Crystal record: Ni2VSi (Pmm2)

This crystal was built from Ni2GeSi (Pmm2; itself made from NiSi by substitution) by replacing Ge by V.

How was it computed?
PBE: plane-wave DFT (Quantum ESPRESSO), gave the structure
PET-OMat-S: machine-learned potential, relaxed for itself
r2SCAN: meta-GGA DFT (GPAW), at the PBE geometry

Computing times, on virtual CPUs of a shared server
Method | k-points | One run
PBE (Quantum ESPRESSO) | 12×12×8 | 2.2 min on 8 CPUs
r2SCAN (GPAW) | 12×12×8 | not given
PET-OMat-S | n/a | under 1 s on 1 CPU
One run is the wall time to compute the 4-atom cell from scratch, at fixed geometry with those k-points, plus any analysis of its bands, orbitals and charges, which differs between methods.

The cell's proportions changed by 34% as it relaxed. The density of states is a broadened average over interpolated bands, and can be 20% or more from the value at the Fermi level itself. The properties listed below are for a state with no moment on Ni. The Fermi velocity is from interpolated bands, which at times puts it 10 to 20% too low.

What does the calculation predict?
Property | Method and value
Formation energy (eV/atom) | PBE gives −0.322, PET-OMat-S gives −0.309
Volume per atom (Å³) | PBE gives 11.67, PET-OMat-S gives 11.60
Bulk modulus (GPa) | PET-OMat-S gives 195
Density of states at E_F (states/eV per atom) | PBE gives 0.75, r2SCAN gives 0.69
Shear modulus (GPa) | PET-OMat-S gives 52
Debye temperature from elasticity (K) | PET-OMat-S gives 405
Highest phonon at Γ (cm⁻¹) | PET-OMat-S gives 333
Mean Fermi velocity (10⁵ m/s) | PBE gives 2.6, r2SCAN gives 2.8

It has no band gap in PBE, and the states at the Fermi level are mainly V d and Ni d.

What is known of its stability?
At 0 K, PBE in the program VASP finds no imaginary vibration at the zone centre, though PET-OMat-S finds it unstable, with imaginary vibration in a supercell of 64 atoms (down to 64i cm⁻¹).

Where are the atoms?
The crystal is orthorhombic (Pmm2). Its primitive cell in extended XYZ format, in Å:
4
Lattice="3.4405 0 0 0 2.6023 0 0 0 5.2118" pbc="T T T"
Si 0 0 0.792
Ni 0 0 3.253
Ni 1.72 1.301 1.886
V 1.72 1.301 4.492